Relaxed structures: MgZn3O4

In MgZn3O4, every Zn atom was replaced by Co, Cu, Cd or Sn. Each began in the structure of MgZn3O4, and the atoms and the lattice relaxed within its symmetry.

MgSn3O4 (Pm), held on the lattice of MgZn3O4, relaxed in PBEsol (VASP):
{"group": "Pm", "cell": {"a": 5.193, "b": 3.256, "c": 5.609, "beta": 90.01}, "sites": [["Mg", "1a", 0.5662, 0, 0.3518], ["O", "1a", 0.302, 0, 0.1147], ["O", "1a", 0.3439, 0, 0.622], ["O", "1b", 0.0664, 0.5, 0.8849], ["O", "1b", 0.6885, 0.5, 0.2193], ["Sn", "1a", 0.9446, 0, 0.6856], ["Sn", "1b", 0.082, 0.5, 0.2662], ["Sn", "1b", 0.4851, 0.5, 0.8555]]}
